Relaxed structures: BeHg2Te3

In BeHg2Te3, a fraction x of the Te atoms was replaced by Se. Every composition used one cell of 12 atoms with 6 of these sites, and the atoms and the lattice relaxed.

BeHg2Te3 (Cmc21), relaxed in optPBE-vdW (VASP):
{"group": "Cmc2_1", "cell": {"a": 13.384, "b": 7.745, "c": 7.338}, "sites": [["Be", "4a", 0, 0.3475, 0.0076], ["Hg", "8b", 0.1575, 0.1682, 0.5001], ["Te", "4a", 0, 0.3706, 0.6656], ["Te", "8b", 0.1496, 0.1898, 0.1081]]}

BeHg2Te3 (Cmc21), relaxed in HISS (our DFT code):
{"group": "Cmc2_1", "cell": {"a": 13.106, "b": 7.582, "c": 7.183}, "sites": [["Be", "4a", 0, 0.3454, 0.0063], ["Hg", "8b", 0.16, 0.1709, 0.501], ["Te", "4a", 0, 0.367, 0.6604], ["Te", "8b", 0.1506, 0.1852, 0.1105]]}

Be2Hg4Te5Se (Cm), relaxed in PBEsol (our DFT code):
{"group": "Cm", "cell": {"a": 7.468, "b": 12.987, "c": 7.045, "beta": 90.45}, "sites": [["Be", "2a", 0.1345, 0.5, 0.9845], ["Be", "2a", 0.351, 0, 0.5197], ["Hg", "4b", 0.1775, 0.1556, 0.995], ["Hg", "4b", 0.3299, 0.3403, 0.4923], ["Se", "2a", 0.3691, 0, 0.8396], ["Te", "2a", 0.1259, 0.5, 0.3369], ["Te", "4b", 0.1904, 0.1473, 0.393], ["Te", "4b", 0.3119, 0.3506, 0.8896]]}

Be2Hg4Te5Se (Cm), relaxed in r2SCAN (our DFT code):
{"group": "Cm", "cell": {"a": 7.541, "b": 13.129, "c": 7.11, "beta": 90.53}, "sites": [["Be", "2a", 0.1343, 0.5, 0.9829], ["Be", "2a", 0.3511, 0, 0.5196], ["Hg", "4b", 0.1767, 0.1556, 0.996], ["Hg", "4b", 0.3304, 0.3408, 0.492], ["Se", "2a", 0.3695, 0, 0.8391], ["Te", "2a", 0.1263, 0.5, 0.337], ["Te", "4b", 0.1908, 0.1476, 0.3937], ["Te", "4b", 0.3115, 0.3504, 0.8893]]}

BeHg2TeSe2 (Cmc21), relaxed in PBEsol (our DFT code):
{"group": "Cmc2_1", "cell": {"a": 12.322, "b": 7.283, "c": 6.909}, "sites": [["Be", "4a", 0, 0.3223, 0.0228], ["Hg", "8b", 0.1607, 0.1649, 0.4907], ["Se", "8b", 0.1511, 0.1825, 0.1076], ["Te", "4a", 0, 0.3721, 0.6702]]}

BeHg2TeSe2 (Cmc21), relaxed in r2SCAN (our DFT code):
{"group": "Cmc2_1", "cell": {"a": 12.422, "b": 7.351, "c": 6.975}, "sites": [["Be", "4a", 0, 0.3209, 0.0239], ["Hg", "8b", 0.1597, 0.1647, 0.4901], ["Se", "8b", 0.151, 0.1825, 0.1075], ["Te", "4a", 0, 0.372, 0.6705]]}

BeHg2TeSe2 (Cmc21), relaxed in optPBE-vdW (VASP):
{"group": "Cmc2_1", "cell": {"a": 12.608, "b": 7.459, "c": 7.086}, "sites": [["Be", "4a", 0, 0.3218, 0.0243], ["Hg", "8b", 0.1572, 0.1622, 0.49], ["Se", "8b", 0.1503, 0.1863, 0.106], ["Te", "4a", 0, 0.3745, 0.6734]]}

BeHg2TeSe2 (Cmc21), relaxed in HISS (our DFT code):
{"group": "Cmc2_1", "cell": {"a": 12.363, "b": 7.292, "c": 6.918}, "sites": [["Be", "4a", 0, 0.322, 0.0227], ["Hg", "8b", 0.1621, 0.1659, 0.4912], ["Se", "8b", 0.1509, 0.1814, 0.1085], ["Te", "4a", 0, 0.3696, 0.6676]]}

Be2Hg4TeSe5 (Cm), relaxed in PBEsol (our DFT code):
{"group": "Cm", "cell": {"a": 7.183, "b": 12.259, "c": 6.788, "beta": 90.63}, "sites": [["Be", "2a", 0.1713, 0.5, 0.4983], ["Be", "2a", 0.3428, 0, 0.0314], ["Hg", "4b", 0.1635, 0.1618, 0.4965], ["Hg", "4b", 0.3284, 0.343, 0.9959], ["Se", "2a", 0.1288, 0.5, 0.1682], ["Se", "4b", 0.1855, 0.1502, 0.1078], ["Se", "4b", 0.3129, 0.3518, 0.6055], ["Te", "2a", 0.3765, 0, 0.6702]]}

BeHg2Se3 (Cmc21), relaxed in PBEsol (our DFT code):
{"group": "Cmc2_1", "cell": {"a": 12.2, "b": 7.077, "c": 6.66}, "sites": [["Be", "4a", 0, 0.3468, 0.0072], ["Hg", "8b", 0.1574, 0.1717, 0.5019], ["Se", "4a", 0, 0.3767, 0.6681], ["Se", "8b", 0.1477, 0.1891, 0.1053]]}

BeHg2Se3 (Cmc21), relaxed in r2SCAN (our DFT code):
{"group": "Cmc2_1", "cell": {"a": 12.307, "b": 7.134, "c": 6.709}, "sites": [["Be", "4a", 0, 0.3464, 0.0081], ["Hg", "8b", 0.157, 0.1718, 0.5018], ["Se", "4a", 0, 0.377, 0.6684], ["Se", "8b", 0.1476, 0.1892, 0.1049]]}

BeHg2Se3 (Cmc21), relaxed in optPBE-vdW (VASP):
{"group": "Cmc2_1", "cell": {"a": 12.502, "b": 7.243, "c": 6.813}, "sites": [["Be", "4a", 0, 0.3481, 0.0087], ["Hg", "8b", 0.1559, 0.1701, 0.5014], ["Se", "4a", 0, 0.3791, 0.6712], ["Se", "8b", 0.1467, 0.1924, 0.1035]]}

BeHg2Se3 (Cmc21), relaxed in HISS (our DFT code):
{"group": "Cmc2_1", "cell": {"a": 12.228, "b": 7.08, "c": 6.669}, "sites": [["Be", "4a", 0, 0.3463, 0.0076], ["Hg", "8b", 0.1585, 0.1728, 0.502], ["Se", "4a", 0, 0.3746, 0.666], ["Se", "8b", 0.1478, 0.1878, 0.1061]]}
